Relaxed structures from a DFT study of interstitial Cl in ZrO2 (Pca21)

They can include metastable forms and reference structures, such as a clean host or a free molecule. Learned potentials proposed many of the starting structures, and made any amorphous part.

A periodic cell (ClO64Zr32, charge +3), relaxed in r2SCAN:
97
Lattice="10.5722 0 0 5.2861 -10.1442 0 5.2861 0 -10.1948" pbc="T T T"
O 12.036 -5.173 -9.097
O 9.217 -4.648 -9.114
O 17.264 -5.258 -8.954
O 14.64 -4.885 -8.971
O 14.693 -9.969 -8.936
O 19.955 -9.885 -8.874
O 12.018 -0.202 -8.914
O 6.712 -0.112 -8.929
O 13.987 -7.29 -8.464
O 16.639 -7.932 -8.404
O 11.434 -7.796 -8.387
O 11.24 -2.964 -8.389
O 5.977 -2.85 -8.395
O 13.93 -2.135 -8.365
O 8.789 -7.177 -8.252
O 8.578 -2.096 -8.298
Zr 10.407 -5.765 -7.993
Zr 13.229 -9.035 -7.77
Zr 18.323 -8.955 -7.65
Zr 15.705 -6.249 -7.708
Zr 7.698 -3.833 -7.685
Zr 13.106 -3.849 -7.725
Zr 10.451 -1.222 -7.679
Zr 5.132 -1.153 -7.628
Cl 10.7 -7.707 -6.704
O 11.817 -5.24 -6.497
O 9.194 -4.944 -6.47
O 14.455 -9.942 -6.377
O 6.493 -5.257 -6.403
O 14.476 -4.833 -6.423
O 6.575 -0.2 -6.356
O 11.787 -0.177 -6.379
O 9.118 -9.968 -6.299
O 12.245 -7.847 -5.996
O 15.01 -7.316 -5.902
O 12.528 -2.912 -5.865
O 7.217 -7.93 -5.825
O 7.24 -2.93 -5.796
O 9.889 -2.202 -5.85
O 4.618 -2.127 -5.781
O 9.95 -7.35 -5.163
Zr 16.018 -8.966 -5.101
Zr 8.015 -6.217 -5.109
Zr 13.445 -6.125 -5.134
Zr 5.448 -3.86 -5.118
Zr 10.738 -3.906 -5.143
Zr 8.149 -1.226 -5.135
Zr 13.32 -1.231 -5.088
Zr 10.712 -9.338 -4.84
O 6.677 -5.275 -3.882
O 11.962 -5.303 -3.897
O 9.32 -4.886 -3.901
O 14.614 -4.901 -3.89
O 14.628 -9.974 -3.837
O 6.726 -0.33 -3.769
O 11.975 -0.196 -3.825
O 9.286 -10.066 -3.712
O 13.892 -7.278 -3.357
O 5.952 -7.983 -3.269
O 11.28 -2.904 -3.332
O 3.349 -2.245 -3.269
O 8.659 -2.207 -3.303
O 11.289 -8.127 -3.152
O 8.537 -7.215 -3.168
O 5.958 -2.966 -3.205
Zr 10.394 -6.324 -2.65
Zr 5.117 -6.268 -2.585
Zr 7.806 -3.911 -2.619
Zr 13.02 -3.912 -2.59
Zr 10.414 -1.214 -2.576
Zr 7.735 -8.974 -2.511
Zr 13.095 -8.973 -2.529
Zr 5.11 -1.282 -2.452
O 6.553 -5.282 -1.374
O 3.88 -4.895 -1.371
O 14.47 -9.948 -1.259
O 11.801 -5.307 -1.335
O 9.199 -4.882 -1.345
O 1.2 -0.2 -1.275
O 6.524 -0.205 -1.255
O 9.125 -9.967 -1.236
O 9.902 -7.268 -0.777
O 1.931 -2.904 -0.756
O 7.239 -2.851 -0.777
O 7.199 -7.977 -0.689
O 12.576 -7.983 -0.689
O 4.589 -7.211 -0.696
O 4.553 -2.161 -0.669
O 9.866 -2.188 -0.737
Zr 5.512 -3.846 -0.196
Zr 8.153 -6.274 -0.109
Zr 13.334 -6.222 -0.078
Zr 10.731 -3.904 -0.069
Zr 5.427 -8.966 -0.048
Zr 10.767 -8.962 -0.041
Zr 2.761 -1.2 -0.002
Zr 8.114 -1.166 -0.013

A periodic cell (ClO64Zr32, charge +3), relaxed in r2SCAN:
97
Lattice="10.5722 0 0 5.2861 -10.1442 0 5.2861 0 -10.1948" pbc="T T T"
Zr 10.612 -9.004 -10.167
Cl 13.688 -8.931 -10.158
Zr 16.285 -8.838 -10.161
Zr 13.432 -6.012 -10.179
Zr 13.364 -1.218 -10.187
Zr 7.862 -1.512 -9.851
O 9.453 -0.009 -9.098
O 19.929 -9.962 -8.871
O 17.257 -5.261 -8.931
O 11.995 -5.202 -8.923
O 9.354 -4.872 -8.921
O 14.644 -4.831 -8.909
O 12.087 -0.13 -8.895
O 6.649 -0.181 -8.784
O 6.202 -2.734 -8.591
O 11.273 -7.93 -8.414
O 8.63 -7.253 -8.383
O 13.853 -7.246 -8.36
O 11.331 -2.833 -8.438
O 13.971 -2.217 -8.38
O 16.582 -7.971 -8.302
O 8.706 -2.289 -8.226
Zr 15.662 -6.272 -7.659
Zr 18.391 -8.948 -7.57
Zr 10.404 -6.258 -7.648
Zr 7.754 -4.001 -7.597
Zr 13.043 -3.872 -7.619
Zr 5.113 -1.201 -7.621
Zr 10.477 -1.208 -7.629
Zr 12.923 -8.878 -7.447
O 14.401 -9.987 -6.439
O 6.485 -5.311 -6.382
O 11.78 -5.274 -6.373
O 9.144 -4.919 -6.355
O 14.434 -4.905 -6.378
O 11.782 -0.198 -6.38
O 9.133 -10.006 -6.302
O 6.449 -0.178 -6.289
O 9.825 -7.326 -5.863
O 15.074 -7.311 -5.884
O 4.555 -2.26 -5.867
O 7.177 -2.913 -5.848
O 12.472 -2.903 -5.838
O 9.874 -2.187 -5.799
O 7.205 -8.016 -5.724
O 12.421 -7.956 -5.729
Zr 15.946 -8.997 -5.163
Zr 8.095 -6.294 -5.083
Zr 13.368 -6.236 -5.09
Zr 5.426 -3.936 -5.117
Zr 10.7 -3.905 -5.087
Zr 13.369 -1.26 -5.095
Zr 8.071 -1.22 -5.111
Zr 10.659 -8.993 -4.999
O 11.915 -0.269 -3.883
O 14.605 -9.966 -3.841
O 6.683 -5.287 -3.832
O 11.964 -5.289 -3.835
O 9.326 -4.917 -3.82
O 14.613 -4.908 -3.842
O 6.686 -0.238 -3.793
O 9.305 -10.015 -3.715
O 5.946 -7.964 -3.311
O 8.653 -7.301 -3.293
O 13.917 -7.267 -3.279
O 5.978 -2.919 -3.294
O 11.268 -2.912 -3.272
O 3.369 -2.236 -3.31
O 8.63 -2.205 -3.297
O 11.26 -7.995 -3.201
Zr 7.627 -8.989 -2.797
Zr 13.058 -8.999 -2.593
Zr 5.107 -6.249 -2.566
Zr 7.762 -3.902 -2.609
Zr 13.043 -3.925 -2.608
Zr 10.425 -6.271 -2.538
Zr 5.143 -1.308 -2.508
Zr 10.394 -1.208 -2.546
O 14.389 -9.975 -1.257
O 9.109 -9.606 -1.302
O 6.555 -5.277 -1.275
O 11.85 -5.279 -1.298
O 3.906 -4.866 -1.291
O 9.182 -4.782 -1.296
O 1.188 -0.087 -1.287
O 6.465 -0.175 -1.248
O 7.354 -7.88 -0.808
O 7.16 -2.853 -0.799
O 12.473 -2.928 -0.833
O 12.621 -7.938 -0.726
O 4.656 -7.258 -0.728
O 9.873 -2.171 -0.713
O 4.455 -2.145 -0.704
O 9.986 -7.072 -0.623
Zr 10.757 -3.907 -0.064
Zr 13.426 -6.201 -0.007
Zr 5.442 -3.855 -0.032

A periodic cell (ClO64Zr32, charge +2, atomic moments summing to 0.9 μB), relaxed in r2SCAN:
97
Lattice="10.5722 0 0 5.2861 -10.1442 0 5.2861 0 -10.1948" pbc="T T T"
Zr 16.03 -8.972 -10.184
O 9.776 -7.423 -10.181
Zr 18.539 -6.195 -10.154
Zr 13.347 -1.231 -10.166
Zr 10.869 -9.262 -9.945
O 11.963 -5.313 -8.976
O 9.319 -4.88 -8.974
O 14.613 -4.905 -8.965
O 14.672 -9.977 -8.908
O 17.237 -5.246 -8.933
O 12.013 -0.187 -8.901
O 19.932 -10.024 -8.825
O 6.784 -0.306 -8.832
O 16.567 -7.952 -8.382
O 13.922 -7.264 -8.381
O 11.295 -2.897 -8.427
O 8.683 -2.203 -8.372
O 13.941 -2.227 -8.354
O 5.97 -2.925 -8.309
O 11.302 -8.076 -8.217
O 8.534 -7.167 -8.181
Zr 10.398 -6.288 -7.69
Zr 15.694 -6.25 -7.669
Zr 7.797 -3.885 -7.683
Zr 13.036 -3.907 -7.69
Zr 10.444 -1.205 -7.651
Zr 13.113 -8.953 -7.595
Zr 18.335 -8.966 -7.606
Zr 5.12 -1.242 -7.553
O 6.548 -5.257 -6.429
O 11.795 -5.263 -6.42
O 9.196 -4.854 -6.411
O 14.465 -4.855 -6.446
O 11.792 -0.179 -6.353
O 9.134 -9.942 -6.317
O 14.472 -9.943 -6.341
O 6.524 -0.188 -6.331
O 7.239 -2.833 -5.865
O 7.208 -7.957 -5.781
O 12.549 -7.968 -5.781
O 9.909 -7.234 -5.801
O 15.155 -7.21 -5.821
O 12.512 -2.869 -5.849
O 9.876 -2.166 -5.816
O 4.558 -2.128 -5.753
Zr 8.144 -6.257 -5.181
Zr 13.344 -6.212 -5.184
Zr 5.5 -3.813 -5.247
Zr 10.744 -8.962 -5.104
Zr 16.008 -8.942 -5.128
Zr 10.745 -3.876 -5.133
Zr 8.112 -1.154 -5.098
Zr 13.334 -1.163 -5.057
O 6.767 -5.15 -3.962
O 14.549 -4.668 -3.974
O 9.362 -4.87 -3.853
O 9.367 -9.933 -3.797
O 14.644 -9.876 -3.771
O 11.982 -5.243 -3.846
O 6.715 -0.197 -3.805
O 11.979 -0.085 -3.786
O 11.3 -7.955 -3.268
O 5.99 -7.784 -3.34
O 8.619 -7.246 -3.28
O 13.88 -7.138 -3.335
O 5.972 -2.924 -3.28
O 11.282 -2.848 -3.282
O 8.649 -2.153 -3.285
O 3.297 -2.112 -3.2
Zr 5.177 -5.832 -2.873
Zr 10.409 -6.24 -2.59
Zr 7.824 -3.843 -2.586
Zr 13.006 -3.848 -2.562
Zr 5.14 -1.194 -2.569
Zr 7.848 -8.968 -2.534
Zr 13.026 -8.966 -2.547
Zr 10.4 -1.16 -2.523
Cl 4.936 -7.773 -1.591
O 6.512 -5.279 -1.369
O 3.888 -5.011 -1.354
O 9.173 -9.964 -1.259
O 11.765 -5.254 -1.288
O 9.155 -4.883 -1.307
O 6.492 -0.18 -1.265
O 14.39 -10.066 -1.208
O 1.285 -0.273 -1.234
O 9.857 -7.281 -0.755
O 4.597 -2.235 -0.754
O 12.549 -7.929 -0.744
O 1.971 -2.954 -0.666
O 7.236 -2.917 -0.746
O 9.882 -2.201 -0.717
O 7.255 -8.022 -0.644
Zr 8.121 -6.243 -0.031
Zr 5.458 -3.928 -0.037
Zr 10.706 -3.88 -0.005
Zr 2.884 -1.247 -0.014

A periodic cell (ClO64Zr32, charge +2, atomic moments summing to 0.9 μB), relaxed in r2SCAN:
97
Lattice="10.5722 0 0 5.2861 -10.1442 0 5.2861 0 -10.1948" pbc="T T T"
Zr 16.023 -9.031 -10.176
Zr 10.723 -8.946 -10.183
Zr 13.333 -6.311 -10.15
Zr 13.418 -1.153 -10.186
Zr 10.55 -3.833 -9.997
O 14.629 -9.996 -8.924
O 19.934 -9.997 -8.931
O 11.979 -5.27 -8.913
O 17.268 -5.288 -8.912
O 9.293 -4.981 -8.874
O 14.652 -4.918 -8.949
O 6.719 -0.212 -8.923
O 12.002 -0.228 -8.917
O 8.724 -2.31 -8.491
O 11.314 -7.967 -8.405
O 16.587 -7.99 -8.389
O 8.65 -7.341 -8.431
O 6.026 -2.897 -8.415
O 13.977 -2.227 -8.423
O 13.941 -7.263 -8.346
O 11.249 -2.98 -8.176
Zr 13.064 -8.964 -7.67
Zr 10.402 -6.312 -7.654
Zr 15.733 -6.276 -7.657
Zr 13.137 -3.942 -7.72
Zr 5.153 -1.222 -7.655
Zr 18.357 -8.989 -7.646
Zr 7.768 -3.93 -7.639
Zr 10.423 -1.188 -7.631
O 9.18 -9.992 -6.399
O 14.463 -9.943 -6.405
O 11.896 -5.366 -6.436
O 9.193 -4.884 -6.38
O 14.499 -4.882 -6.382
O 6.537 -0.197 -6.402
O 11.82 -0.21 -6.37
O 6.554 -5.29 -6.336
O 9.836 -7.335 -5.91
O 7.246 -2.862 -5.852
O 12.623 -2.897 -5.89
O 7.248 -7.99 -5.825
O 12.53 -7.986 -5.824
O 15.193 -7.269 -5.832
O 4.633 -2.2 -5.816
O 9.892 -2.151 -5.84
Zr 10.952 -3.905 -5.359
Zr 10.748 -8.978 -5.152
Zr 8.076 -1.123 -5.188
Zr 16.038 -8.965 -5.128
Zr 8.107 -6.316 -5.087
Zr 13.428 -6.272 -5.116
Zr 5.49 -3.911 -5.089
Zr 13.42 -1.175 -5.13
O 9.771 -5.321 -4.037
O 9.35 -9.958 -3.851
O 14.637 -9.95 -3.852
O 12.175 -5.138 -3.875
O 6.707 -0.212 -3.85
O 14.741 -4.913 -3.798
O 12.002 -0.208 -3.824
O 6.774 -5.291 -3.721
Cl 9.154 -3.659 -3.701
O 11.352 -2.765 -3.405
O 5.985 -7.997 -3.291
O 11.294 -7.992 -3.347
O 8.641 -7.316 -3.259
O 13.919 -7.283 -3.288
O 3.323 -2.198 -3.311
O 5.958 -2.865 -3.247
O 8.55 -2.056 -3.225
Zr 7.769 -8.962 -2.565
Zr 13.048 -8.984 -2.594
Zr 5.09 -1.143 -2.572
Zr 5.097 -6.332 -2.543
Zr 13.13 -3.921 -2.533
Zr 10.438 -1.043 -2.527
Zr 10.471 -6.445 -2.405
Zr 7.374 -3.903 -2.16
O 9.142 -9.974 -1.283
O 14.44 -9.938 -1.285
O 11.723 -5.229 -1.283
O 9.007 -4.997 -1.312
O 1.206 -0.171 -1.258
O 6.521 -0.224 -1.285
O 3.773 -4.926 -1.221
O 6.29 -5.244 -1.14
O 7.168 -7.935 -0.769
O 12.394 -7.915 -0.85
O 12.439 -2.852 -0.784
O 9.788 -2.256 -0.849
O 4.529 -2.223 -0.795
O 4.511 -7.311 -0.741
O 9.811 -7.342 -0.664
O 7.088 -2.87 -0.463
Zr 13.327 -6.305 -0.004
Zr 10.711 -3.882 -0.018
Zr 2.792 -1.206 -0.013

A periodic cell (ClO64Zr32, charge -3, atomic moments summing to 1.4 μB), relaxed in r2SCAN:
97
Lattice="10.5722 0 0 5.2861 -10.1442 0 5.2861 0 -10.1948" pbc="T T T"
Zr 13.446 -6.195 -10.13
O 14.71 -9.934 -8.973
O 20.02 -9.94 -9.028
O 14.812 -4.983 -8.997
O 9.398 -4.837 -8.954
O 6.742 -0.189 -8.96
O 12.07 -0.133 -9.021
O 12.063 -5.232 -8.885
O 17.371 -5.144 -8.896
O 16.78 -7.738 -8.683
O 14.052 -2.296 -8.618
O 11.258 -7.944 -8.375
O 8.702 -7.126 -8.415
O 11.254 -2.933 -8.445
O 6.048 -2.827 -8.37
O 8.688 -2.218 -8.434
O 13.997 -7.281 -8.32
Zr 18.535 -8.873 -7.878
Zr 13.028 -8.959 -7.705
Zr 15.758 -6.258 -7.708
Zr 10.47 -6.181 -7.704
Zr 7.829 -3.875 -7.654
Zr 5.114 -1.161 -7.725
Zr 10.399 -1.241 -7.638
Zr 12.997 -3.478 -7.34
O 12.354 -1.574 -6.778
Cl 16.559 -9.349 -6.526
O 14.435 -4.81 -6.47
O 8.827 -0.103 -6.547
O 9.053 -9.91 -6.41
O 11.759 -5.178 -6.361
O 9.17 -4.864 -6.389
O 6.35 -0.173 -6.398
O 6.52 -5.314 -6.334
O 4.45 -2.258 -5.955
O 12.485 -7.925 -5.854
O 7.169 -2.907 -5.854
O 9.814 -7.257 -5.837
O 15.096 -7.105 -5.848
O 9.904 -2.232 -5.793
Zr 10.671 -8.948 -5.166
Zr 13.339 -6.146 -5.205
Zr 5.412 -3.938 -5.147
O 12.674 -3.256 -5.134
Zr 8.001 -1.225 -5.123
Zr 8.077 -6.297 -5.019
Zr 10.671 -3.932 -5.006
Zr 13.338 -1.213 -5.031
O 7.175 -8.027 -4.627
Zr 15.739 -8.418 -4.427
O 9.311 -9.957 -3.878
O 14.5 -9.994 -3.874
O 14.587 -4.879 -3.864
O 11.869 -0.262 -3.86
O 6.628 -0.222 -3.885
O 11.952 -5.412 -3.765
O 6.669 -5.243 -3.781
O 9.318 -4.926 -3.814
O 14.025 -7.377 -3.421
O 11.225 -8.002 -3.303
O 5.961 -2.874 -3.348
O 8.625 -2.217 -3.306
O 3.345 -2.123 -3.151
O 11.155 -2.984 -3.104
O 8.648 -7.136 -2.97
Zr 12.985 -8.992 -2.639
Zr 7.771 -8.926 -2.599
Zr 7.767 -3.898 -2.558
Zr 13.004 -3.875 -2.64
Zr 5.124 -1.179 -2.573
Zr 10.401 -1.164 -2.596
Zr 10.443 -6.273 -2.472
O 5.803 -8.181 -2.444
Zr 5.107 -6.169 -2.449
O 9.199 -9.917 -1.344
O 14.453 -9.919 -1.348
O 3.837 -4.832 -1.321
O 9.171 -4.809 -1.27
O 1.309 -0.245 -1.312
O 6.539 -0.173 -1.344
O 6.563 -5.248 -1.238
O 11.794 -5.203 -1.237
O 12.555 -7.893 -0.912
O 7.222 -2.832 -0.819
O 9.91 -2.122 -0.773
O 9.949 -7.212 -0.664
O 1.991 -2.868 -0.726
O 4.646 -2.148 -0.722
O 4.578 -7.117 -0.563
O 7.399 -8.012 -0.514
Zr 5.552 -8.875 -0.158
Zr 10.776 -8.951 -0.051
Zr 2.848 -1.159 -0.061
Zr 8.131 -1.16 -0.089
Zr 13.34 -6.22 -0.005
Zr 5.488 -3.881 -0.01
Zr 10.752 -3.812 0

A periodic cell (ClO64Zr32, charge -3, atomic moments summing to 1.5 μB), relaxed in r2SCAN:
97
Lattice="10.5722 0 0 5.2861 -10.1442 0 5.2861 0 -10.1948" pbc="T T T"
Zr 8.106 -1.226 -10.157
Zr 16.117 -9.111 -9.919
Zr 13.06 -6.669 -9.644
O 9.698 -0.357 -9.059
O 17.199 -5.313 -9.036
O 14.531 -4.978 -9.027
O 9.267 -4.856 -9.034
O 20.076 -9.952 -8.883
O 11.847 -5.16 -8.932
O 6.829 -0.106 -8.89
O 14.447 -8.11 -8.837
O 12.235 -0.125 -8.845
O 11.386 -7.756 -8.626
O 8.693 -7.251 -8.523
O 11.305 -2.866 -8.473
O 5.956 -2.905 -8.428
O 13.954 -2.212 -8.373
O 16.758 -7.942 -8.251
O 8.587 -2.287 -8.314
Zr 15.563 -6.352 -7.68
Zr 10.342 -6.168 -7.742
Zr 7.683 -3.955 -7.741
Zr 13.07 -3.932 -7.713
Zr 18.501 -8.877 -7.581
Zr 5.18 -1.21 -7.64
Zr 13.005 -8.802 -7.498
Zr 10.502 -1.322 -7.533
O 13.415 -6.635 -7.421
O 6.485 -5.306 -6.456
O 9.131 -4.886 -6.48
O 14.44 -9.951 -6.421
O 11.716 -5.181 -6.399
O 14.517 -4.707 -6.384
O 11.812 -0.176 -6.356
O 9.167 -10.012 -6.341
O 6.488 -0.17 -6.331
O 9.817 -7.406 -6.128
O 12.431 -2.793 -5.959
O 7.201 -2.875 -5.868
O 7.267 -7.994 -5.764
O 15.222 -7.233 -5.765
O 4.59 -2.165 -5.814
O 9.803 -2.17 -5.761
O 12.499 -8.04 -5.572
Zr 8.12 -6.238 -5.153
Zr 13.396 -6.216 -5.245
Zr 10.716 -3.879 -5.153
Zr 16.032 -8.983 -5.117
Zr 5.474 -3.892 -5.142
Zr 8.049 -1.161 -5.098
Zr 13.378 -1.195 -5.126
Zr 10.694 -8.92 -5.041
O 9.179 -4.661 -3.966
O 14.625 -9.942 -3.85
O 6.677 -5.283 -3.884
O 12.055 -5.153 -3.943
O 14.637 -4.889 -3.883
O 9.338 -9.954 -3.801
O 6.676 -0.177 -3.78
O 11.986 -0.201 -3.831
O 8.662 -7.252 -3.414
O 5.99 -7.989 -3.297
O 11.253 -7.921 -3.254
O 13.901 -7.234 -3.294
O 5.972 -2.866 -3.298
O 11.279 -2.871 -3.306
O 3.342 -2.18 -3.337
O 8.583 -2.122 -3.232
Zr 10.415 -6.023 -2.894
Zr 7.783 -8.959 -2.591
Zr 13.004 -8.897 -2.557
Zr 5.134 -6.266 -2.62
Zr 7.737 -3.912 -2.552
Zr 13.098 -3.866 -2.582
Zr 10.377 -1.196 -2.574
Zr 5.119 -1.163 -2.529
O 9.361 -4.627 -1.522
O 11.876 -5.285 -1.416
O 3.89 -4.908 -1.357
O 9.113 -9.976 -1.256
O 14.426 -9.94 -1.286
O 6.485 -5.251 -1.328
O 1.219 -0.247 -1.291
O 6.5 -0.26 -1.204
O 7.168 -8.008 -0.858
O 4.512 -2.28 -0.852
O 4.566 -7.292 -0.814
Cl 9.863 -7.125 -0.818
O 12.506 -8.004 -0.713
O 1.936 -2.929 -0.738
O 7.231 -2.883 -0.723
O 9.909 -2.128 -0.686
Zr 5.456 -9.005 -0.091
Zr 13.364 -6.261 -0.127
Zr 10.706 -3.965 -0.112
Zr 5.446 -3.902 -0.105
Zr 8.135 -1.209 -0.009

A periodic cell (ClO64Zr32, charge +3), relaxed in HSE06:
97
Lattice="10.5722 0 0 5.2861 -10.1442 0 5.2861 0 -10.1948" pbc="T T T"
Zr 10.735 -3.86 -10.192
Zr 16.11 -3.83 -10.188
Zr 8.089 -1.243 -10.15
Zr 13.352 -1.209 -10.186
Zr 10.57 -9.009 -10.104
Cl 13.632 -8.51 -9.824
O 19.877 -9.996 -8.877
O 12.058 -5.207 -8.933
O 17.366 -5.23 -8.918
O 9.414 -4.919 -8.919
O 14.695 -4.923 -8.92
O 12.017 -0.128 -8.923
O 14.692 -9.984 -8.817
O 6.616 -0.328 -8.842
O 13.767 -7.429 -8.654
O 11.265 -8.016 -8.357
O 16.565 -7.895 -8.425
O 8.666 -7.313 -8.428
O 11.292 -2.852 -8.399
O 8.654 -2.221 -8.398
O 13.914 -2.236 -8.389
O 6.007 -2.934 -8.331
Zr 18.33 -8.955 -7.605
Zr 10.405 -6.298 -7.638
Zr 15.825 -6.204 -7.614
Zr 7.811 -3.886 -7.614
Zr 13.033 -3.872 -7.597
Zr 5.061 -1.264 -7.64
Zr 10.423 -1.222 -7.59
Zr 12.863 -9.174 -7.432
O 6.509 -5.256 -6.371
O 11.782 -5.279 -6.376
O 9.143 -4.941 -6.371
O 14.434 -4.933 -6.394
O 11.725 -0.155 -6.354
O 9.082 -10.001 -6.34
O 14.355 -10.036 -6.288
O 6.407 -0.231 -6.293
O 15.068 -7.339 -5.993
O 9.821 -7.313 -5.858
O 12.436 -7.963 -5.828
O 7.158 -7.926 -5.835
O 7.218 -2.904 -5.793
O 12.465 -2.879 -5.845
O 9.833 -2.253 -5.836
O 4.522 -2.249 -5.839
Zr 15.976 -8.95 -5.088
Zr 8.104 -6.28 -5.078
Zr 13.381 -6.265 -5.112
Zr 5.435 -3.888 -5.104
Zr 10.723 -3.913 -5.085
Zr 13.359 -1.224 -5.089
Zr 10.68 -8.946 -5.032
Zr 8.09 -1.248 -5.008
O 9.341 -9.981 -3.793
O 14.676 -9.975 -3.768
O 6.695 -5.252 -3.843
O 12.016 -5.254 -3.837
O 9.345 -4.907 -3.833
O 14.634 -4.903 -3.847
O 6.719 -0.174 -3.795
O 11.997 -0.204 -3.825
O 13.987 -7.304 -3.359
O 6.049 -7.929 -3.286
O 11.307 -7.939 -3.27
O 8.685 -7.299 -3.298
O 11.299 -2.87 -3.28
O 6.015 -2.843 -3.313
O 3.378 -2.203 -3.289
O 8.686 -2.177 -3.235
Zr 7.777 -9.011 -2.683
Zr 13.081 -8.975 -2.573
Zr 5.12 -6.253 -2.58
Zr 10.465 -6.236 -2.556
Zr 13.065 -3.898 -2.582
Zr 7.746 -3.848 -2.634
Zr 5.124 -1.201 -2.529
Zr 10.45 -1.181 -2.484
O 9.086 -9.941 -1.258
O 6.563 -5.231 -1.318
O 11.859 -5.21 -1.28
O 3.908 -4.879 -1.285
O 9.254 -4.65 -1.342
O 6.493 -0.171 -1.27
O 6.489 -10.14 -1.234
O 14.385 -9.968 -1.237
O 12.543 -7.917 -0.766
O 4.647 -7.284 -0.761
O 1.936 -2.821 -0.776
O 7.387 -7.748 -0.66
O 9.932 -7.054 -0.743
O 7.225 -2.895 -0.75
O 4.572 -2.175 -0.726
O 9.924 -2.11 -0.642
Zr 8.189 -5.81 -0.116
Zr 10.895 -8.894 -0.024
Zr 13.432 -6.222 -0.002

A periodic cell (ClO64Zr32, charge +2, net moment 1 μB), relaxed in HSE06:
97
Lattice="10.5722 0 0 5.2861 -10.1442 0 5.2861 0 -10.1948" pbc="T T T"
Zr 10.735 -8.938 -10.185
Zr 10.746 -3.85 -10.188
Zr 15.987 -3.872 -10.185
Zr 8.001 -1.228 -10.151
Zr 13.362 -1.168 -10.174
Zr 13.331 -6.257 -10.134
Zr 18.734 -6.047 -10.019
O 14.546 -10.008 -8.935
O 19.933 -9.947 -8.901
O 11.95 -5.225 -8.887
O 14.537 -4.749 -8.878
O 6.673 -0.164 -8.909
O 11.96 -0.182 -8.945
O 17.217 -5.228 -8.819
O 9.336 -4.833 -8.846
O 5.974 -2.872 -8.357
O 11.25 -2.847 -8.36
O 11.258 -7.939 -8.343
O 8.613 -7.239 -8.256
O 13.853 -7.161 -8.305
O 8.593 -2.183 -8.316
O 13.885 -2.12 -8.318
Cl 16.299 -8.106 -8.027
Zr 18.521 -9.051 -7.562
Zr 13.003 -8.931 -7.623
Zr 10.406 -6.251 -7.57
Zr 12.953 -3.808 -7.618
Zr 5.141 -1.21 -7.617
Zr 10.397 -1.167 -7.621
Zr 15.521 -5.905 -7.493
Zr 7.74 -3.845 -7.543
O 14.452 -9.935 -6.386
O 6.515 -0.167 -6.388
O 11.843 -0.205 -6.363
O 9.195 -9.995 -6.317
O 6.436 -5.187 -6.273
O 11.745 -5.233 -6.318
O 9.1 -4.902 -6.305
O 14.343 -4.786 -6.276
O 12.5 -7.97 -5.788
O 9.865 -7.277 -5.784
O 7.18 -2.861 -5.778
O 12.454 -2.866 -5.782
O 4.574 -2.188 -5.776
O 9.846 -2.213 -5.843
O 7.277 -7.992 -5.714
O 15.128 -7.159 -5.733
Zr 10.727 -8.971 -5.071
Zr 16.045 -8.907 -5.125
Zr 8.117 -1.202 -5.145
Zr 13.356 -1.21 -5.055
Zr 8.082 -6.264 -5.027
Zr 13.351 -6.286 -5.019
Zr 10.706 -3.894 -5.044
Zr 5.419 -3.844 -4.961
O 14.656 -9.998 -3.873
O 6.682 -0.268 -3.886
O 9.336 -9.976 -3.795
O 6.722 -5.252 -3.754
O 11.976 -5.273 -3.756
O 9.359 -4.91 -3.76
O 11.97 -0.185 -3.811
O 14.62 -4.92 -3.743
O 11.302 -7.983 -3.282
O 5.981 -7.947 -3.251
O 13.959 -7.334 -3.303
O 3.352 -2.239 -3.264
O 8.635 -2.207 -3.281
O 8.653 -7.279 -3.23
O 5.991 -2.905 -3.186
O 11.281 -2.88 -3.242
Zr 13.1 -9.105 -2.762
Zr 7.712 -8.959 -2.566
Zr 5.078 -1.222 -2.555
Zr 5.111 -6.267 -2.491
Zr 10.402 -6.288 -2.513
Zr 7.787 -3.901 -2.501
Zr 13.021 -3.914 -2.515
Zr 10.397 -1.199 -2.541
O 9.038 -10.033 -1.297
O 14.369 -9.93 -1.283
O 1.161 -0.175 -1.259
O 6.479 -0.081 -1.349
O 12.75 -7.604 -1.217
O 6.497 -5.242 -1.229
O 11.774 -5.247 -1.2
O 9.142 -4.944 -1.214
O 3.877 -4.823 -1.214
O 7.207 -7.946 -0.705
O 9.895 -7.36 -0.7
O 1.902 -2.902 -0.699
O 7.208 -2.848 -0.699
O 9.834 -2.19 -0.716
O 4.577 -2.132 -0.67
O 4.562 -7.213 -0.625
Zr 10.5 -9.18 -0.105
O 12.378 -7.946 -0.025
